Orthorhombic V3TeSe from first principles

V3TeSe was derived from V3Te2 (I4/mmm) by replacing 50% of the Te by Se in an ordered pattern.

r2SCAN+D3(BJ): meta-GGA DFT (VASP), gave the structure
rev-vdW-DF2: plane-wave DFT (VASP), relaxed for itself
LDA: plane-wave DFT (Quantum ESPRESSO), at the r2SCAN+D3(BJ) geometry
LDA (VWN): all-electron DFT (FLEUR), at the r2SCAN+D3(BJ) geometry

Computing times, on virtual CPUs of a shared Intel Xeon server
Method | k-points | One run
r2SCAN+D3(BJ) (VASP) | 7×7×7 | not given
r2SCAN+D3(BJ) (GPAW) | 7×7×7 | 6.7 min on 8 CPUs
rev-vdW-DF2 (VASP) | 7×7×7 | not given
LDA (Quantum ESPRESSO) | 7×7×7 | not given
LDA (VWN) (FLEUR) | 7×7×7 | not given
r2SCAN+rVV10 (VASP) | 7×7×7 | not given
PBEsol+DMFT (w2dynamics) | 8×8×8 | not given
One run is the wall time to compute the 10-atom cell from scratch, at fixed geometry with those k-points, plus any analysis of its bands, orbitals and charges, which differs between methods. DMFT's k-points and times are for primitive cells, which can have fewer atoms, and one run covers its bands and all the iterations of its loop.

The density of states is a broadened average over interpolated bands, and can be 20% or more from the value at the Fermi level itself.

The crystal is orthorhombic, Cmcm (No. 63), with a = 4.519 Å, b = 17.410 Å, c = 4.541 Å. Its sites are V 4c (0, 0.7469, 1/4), 4c (0, 0.1716, 1/4), 4c (0, 0.3279, 1/4); Se 4c (0, 0.1069, 3/4); Te 4c (0, 0.5833, 1/4).

Property | Method and value
Formation energy (eV/atom) | r2SCAN+D3(BJ) gives −0.416, rev-vdW-DF2 gives −0.370
Volume per atom (Å³) | r2SCAN+D3(BJ) gives 17.86, rev-vdW-DF2 gives 18.11
Density of states within 0.4 eV of E_F (states/eV per atom) | r2SCAN+D3(BJ) gives 0.73, rev-vdW-DF2 gives 0.77, LDA gives 0.80, LDA (VWN) gives 0.79

It has no band gap in r2SCAN+D3(BJ), and the states at the Fermi level are mainly V d. Dynamical mean-field theory (PBEsol+DMFT in w2dynamics; U = 4.9 eV and J = 0.64 eV on V d; a static U of 3 eV on Se p and 2 eV on Te p) describes the paramagnet at 600 K. Such results depend on U and J, and some true Mott insulators stay metals. The paramagnet is a Fermi liquid. It has a mass enhancement of 1.3 and no large unscreened d moment.